Relaxed structures: HfTaC2

In HfTaC2, one Hf atom in 7 was replaced by Ti or Zr. All runs used one cell of 28 atoms, in which the atoms and the lattice relaxed.

HfTaC2 (R-3m), relaxed in r2SCAN (VASP):
{"group": "R-3m", "cell": {"a": 3.207, "c": 15.786}, "sites": [["C", "6c", 0, 0, 0.2529], ["Hf", "3b", 0, 0, 0.5], ["Ta", "3a", 0, 0, 0]]}

Ti substituting for Hf in HfTaC2 (R-3m), 1 in 7, relaxed in r2SCAN (VASP):
{"group": "R-3", "cell": {"a": 8.454, "c": 15.726}, "sites": [["C", "6c", 0, 0, 0.253], ["C", "18f", 0.0463, 0.2338, 0.4148], ["C", "18f", 0.0475, 0.2383, 0.9195], ["Hf", "18f", 0.0489, 0.24, 0.1668], ["Ta", "3a", 0, 0, 0], ["Ta", "18f", 0.0476, 0.2367, 0.6658], ["Ti", "3b", 0, 0, 0.5]]}

Ti substituting for Hf in HfTaC2 (R-3m), 1 in 7, relaxed in PBEsol (Quantum ESPRESSO):
{"group": "R-3", "cell": {"a": 8.404, "c": 15.633}, "sites": [["C", "6c", 0, 0, 0.2531], ["C", "18f", 0.0462, 0.2333, 0.4147], ["C", "18f", 0.0477, 0.2384, 0.9198], ["Hf", "18f", 0.0489, 0.24, 0.1667], ["Ta", "3a", 0, 0, 0], ["Ta", "18f", 0.0472, 0.2368, 0.666], ["Ti", "3b", 0, 0, 0.5]]}

Zr substituting for Hf in HfTaC2 (R-3m), 1 in 7, relaxed in r2SCAN (VASP):
{"group": "R-3", "cell": {"a": 8.495, "c": 15.806}, "sites": [["C", "6c", 0, 0, 0.247], ["C", "18f", 0.0474, 0.8095, 0.4195], ["C", "18f", 0.0482, 0.8079, 0.9132], ["Hf", "18f", 0.0473, 0.8095, 0.6666], ["Ta", "3b", 0, 0, 0.5], ["Ta", "18f", 0.0476, 0.8093, 0.1666], ["Zr", "3a", 0, 0, 0]]}

Zr substituting for Hf in HfTaC2 (R-3m), 1 in 7, relaxed in PBEsol (Quantum ESPRESSO):
{"group": "R-3", "cell": {"a": 8.445, "c": 15.715}, "sites": [["C", "6c", 0, 0, 0.2467], ["C", "18f", 0.0474, 0.8095, 0.4198], ["C", "18f", 0.048, 0.8082, 0.913], ["Hf", "18f", 0.0474, 0.8095, 0.6666], ["Ta", "3b", 0, 0, 0.5], ["Ta", "18f", 0.0477, 0.8096, 0.1666], ["Zr", "3a", 0, 0, 0]]}
